Triclinic La2PtAuGe4 from first principles

This crystal was modelled from LaPtSn2 (P21/m) by replacing Sn by Ge, then replacing 50% of the Pt by Au in an ordered pattern.

r2SCAN: meta-GGA DFT (VASP), gave the structure
PBEsol: plane-wave DFT (VASP), relaxed for itself

Computing times, on virtual CPUs of a shared Intel Xeon server
Method | k-points | One run
r2SCAN (VASP) | 5×5×4 | 6.9 min on 16 CPUs
PBEsol (VASP) | 5×5×4 | 4.6 min on 16 CPUs
mBEEF (VASP) | 5×5×4 | 7 min on 16 CPUs
HSE06 (VASP) | 6×6×4 | 8.2 h on 16 CPUs
One run is the wall time to compute the 16-atom cell from scratch, at fixed geometry with those k-points, plus any analysis of its bands, orbitals and charges, which differs between methods. HSE06 (VASP) takes its exact exchange from every second k-point along each axis.

In a related crystal, the density of states within 0.4 eV of E_F still moved on a denser k-mesh. The density of states is a broadened average over interpolated bands, and can be 20% or more from the value at the Fermi level itself. The k-mesh alone changes the proportions of a cell here by 1.0%, so axial ratios and single lattice constants are uncertain by about that much.

Property | r2SCAN | PBEsol
Formation energy (eV/atom) | −0.875 | −0.845
Volume per atom (Å³) | 21.70 | 21.14
Density of states within 0.4 eV of E_F (states/eV per atom) | 0.31 | 0.34

It has no band gap in r2SCAN. It has none in HSE06 either.

At 0 K, the machine-learned potential PET-MAD-S 1.6 finds no imaginary vibration in a supercell of 64 atoms. Its r2SCAN energy of mixing from LaPtGe2 and LaAuGe2 in the Cmcm structure is −5 meV/atom.

The crystal is triclinic (P-1). Its primitive cell in extended XYZ format, in Å:
16
Lattice="-0.0033 -4.4684 -4.4522 -0.0005 4.4689 -4.4527 8.725 0.0025 2.2299" pbc="T T T"
Ge 8.086 1.094 -4.456
Ge 8.172 1.143 0.028
Ge 0.633 -1.091 -6.672
Ge 0.551 -1.14 -2.25
Ge 4.349 1.167 -2.275
Ge 4.366 1.075 -6.626
Ge 4.374 3.305 -4.4
Ge 4.353 -1.072 -4.502
La 1.86 1.121 -4.451
La 1.888 -3.342 -4.455
La 6.863 3.351 -2.224
La 6.831 -1.124 -2.22
Pt 5.621 1.107 -4.442
Pt 3.099 -1.104 -6.685
Au 5.661 1.122 -0.006
Au 3.062 -1.119 -2.216